Relaxed structures: Ir

In pure Ir, one Ir atom in 36 was replaced by Sc or Re. All runs used one cell of 36 atoms, in which the atoms and the lattice relaxed.

Ir (started in I4/mmm), relaxed in r2SCAN+D3(BJ)-ATM+SOC:
{"group": "Fm-3m", "cell": {"a": 3.841}, "sites": [["Ir", "4a", 0, 0, 0]]}

Sc substituting for Ir in Ir (I4/mmm), 1 in 36, relaxed in r2SCAN:
{"group": "I4/mmm", "cell": {"a": 11.56, "c": 7.701}, "sites": [["Ir", "2b", 0, 0, 0.5], ["Ir", "4d", 0, 0.5, 0.25], ["Ir", "8h", 0.1649, 0.1649, 0.5], ["Ir", "8h", 0.1683, 0.1683, 0], ["Ir", "8i", 0, 0.3313, 0], ["Ir", "8j", 0, 0.3369, 0.5], ["Ir", "16k", 0.167, 0.333, 0.25], ["Ir", "16n", 0, 0.1677, 0.2521], ["Sc", "2a", 0, 0, 0]]}

Sc substituting for Ir in Ir (I4/mmm), 1 in 36, relaxed in PBEsol:
{"group": "I4/mmm", "cell": {"a": 11.517, "c": 7.67}, "sites": [["Ir", "2b", 0, 0, 0.5], ["Ir", "4d", 0, 0.5, 0.25], ["Ir", "8h", 0.1652, 0.1652, 0.5], ["Ir", "8h", 0.1682, 0.1682, 0], ["Ir", "8i", 0, 0.3315, 0], ["Ir", "8j", 0, 0.3364, 0.5], ["Ir", "16k", 0.1669, 0.3331, 0.25], ["Ir", "16n", 0, 0.1676, 0.2519], ["Sc", "2a", 0, 0, 0]]}

Sc substituting for Ir in Ir (I4/mmm), 1 in 36, relaxed in r2SCAN+D3(BJ)-ATM+SOC:
{"group": "I4/mmm", "cell": {"a": 11.549, "c": 7.691}, "sites": [["Ir", "2b", 0, 0, 0.5], ["Ir", "4d", 0, 0.5, 0.25], ["Ir", "8h", 0.165, 0.165, 0.5], ["Ir", "8h", 0.1683, 0.1683, 0], ["Ir", "8i", 0, 0.3313, 0], ["Ir", "8j", 0, 0.3368, 0.5], ["Ir", "16k", 0.1669, 0.3331, 0.25], ["Ir", "16n", 0, 0.1677, 0.2519], ["Sc", "2a", 0, 0, 0]]}

Sc substituting for Ir in Ir (I4/mmm), 1 in 36, relaxed in HSE06:
{"group": "I4/mmm", "cell": {"a": 11.5, "c": 7.664}, "sites": [["Ir", "2b", 0, 0, 0.5], ["Ir", "4d", 0, 0.5, 0.25], ["Ir", "8h", 0.1647, 0.1647, 0.5], ["Ir", "8h", 0.1684, 0.1684, 0], ["Ir", "8i", 0, 0.3311, 0], ["Ir", "8j", 0, 0.3374, 0.5], ["Ir", "16k", 0.1671, 0.3329, 0.25], ["Ir", "16n", 0, 0.1676, 0.2522], ["Sc", "2a", 0, 0, 0]]}

Re substituting for Ir in Ir (I4/mmm), 1 in 36, relaxed in r2SCAN:
{"group": "I4/mmm", "cell": {"a": 11.539, "c": 7.684}, "sites": [["Ir", "2b", 0, 0, 0.5], ["Ir", "4d", 0, 0.5, 0.25], ["Ir", "8h", 0.1652, 0.1652, 0.5], ["Ir", "8h", 0.1657, 0.1657, 0], ["Ir", "8i", 0, 0.3339, 0], ["Ir", "8j", 0, 0.3352, 0.5], ["Ir", "16k", 0.1672, 0.3328, 0.25], ["Ir", "16n", 0, 0.1655, 0.248], ["Re", "2a", 0, 0, 0]]}

Re substituting for Ir in Ir (I4/mmm), 1 in 36, relaxed in PBEsol:
{"group": "I4/mmm", "cell": {"a": 11.498, "c": 7.656}, "sites": [["Ir", "2b", 0, 0, 0.5], ["Ir", "4d", 0, 0.5, 0.25], ["Ir", "8h", 0.1653, 0.1653, 0.5], ["Ir", "8h", 0.1658, 0.1658, 0], ["Ir", "8i", 0, 0.3337, 0], ["Ir", "8j", 0, 0.3351, 0.5], ["Ir", "16k", 0.1671, 0.3329, 0.25], ["Ir", "16n", 0, 0.1656, 0.2482], ["Re", "2a", 0, 0, 0]]}

Re substituting for Ir in Ir (I4/mmm), 1 in 36, relaxed in r2SCAN+D3(BJ)-ATM+SOC:
{"group": "I4/mmm", "cell": {"a": 11.525, "c": 7.68}, "sites": [["Ir", "2b", 0, 0, 0.5], ["Ir", "4d", 0, 0.5, 0.25], ["Ir", "8h", 0.1653, 0.1653, 0.5], ["Ir", "8h", 0.1658, 0.1658, 0], ["Ir", "8i", 0, 0.3339, 0], ["Ir", "8j", 0, 0.3351, 0.5], ["Ir", "16k", 0.1671, 0.3329, 0.25], ["Ir", "16n", 0, 0.1655, 0.2482], ["Re", "2a", 0, 0, 0]]}

Re substituting for Ir in Ir (I4/mmm), 1 in 36, relaxed in HSE06:
{"group": "I4/mmm", "cell": {"a": 11.48, "c": 7.645}, "sites": [["Ir", "2b", 0, 0, 0.5], ["Ir", "4d", 0, 0.5, 0.25], ["Ir", "8h", 0.1652, 0.1652, 0.5], ["Ir", "8h", 0.1656, 0.1656, 0], ["Ir", "8i", 0, 0.3344, 0], ["Ir", "8j", 0, 0.3358, 0.5], ["Ir", "16k", 0.1673, 0.3327, 0.25], ["Ir", "16n", 0, 0.1652, 0.248], ["Re", "2a", 0, 0, 0]]}
